Orthorhombic WIr3O8 from first principles

This crystal was modelled from WRu3O8 (Cmmm; itself made from RuO2 by substitution) by replacing Ru by Ir.

Structure relaxed by PBE in the program VASP. Relaxed separately: the machine-learned potential MACE-MPA-0.

Computing times, on virtual CPUs of a shared server
Method | k-points | One run
PBE (VASP) | 6×6×5 | 5 min on 1 CPU
r2SCAN (VASP) | 6×6×5 | 2.5 min on 4 CPUs
MACE-MPA-0 | n/a | under 1 s on 1 CPU
One run is the wall time to compute the 12-atom cell from scratch, at fixed geometry with those k-points, plus any analysis of its bands, orbitals and charges, which differs between methods.

The density of states is a broadened average over interpolated bands, and can be 20% or more from the value at the Fermi level itself.

The crystal is orthorhombic, Cmmm (No. 65), with a = 6.481 Å, b = 6.551 Å, c = 6.329 Å. Its sites are O 4g (0.196, 0, 0), 8n (0, 0.308, 0.239), 4h (0.194, 0, 1/2); Ir 4k (0, 0, 0.252), 2c (0, 1/2, 1/2); W 2b (0, 1/2, 0).

Property | PBE | MACE-MPA-0
Formation energy (eV/atom) | −1.088 | n/a
Volume per atom (Å³) | 11.20 | 11.40
Bulk modulus (GPa) | n/a | 248
Density of states within 0.4 eV of E_F (states/eV per atom) | 0.44 | n/a

It has no band gap in PBE, and the states at the Fermi level are mainly Ir d, W d and O p.

At 0 K, MACE-MPA-0 finds no imaginary vibration in a supercell of 48 atoms.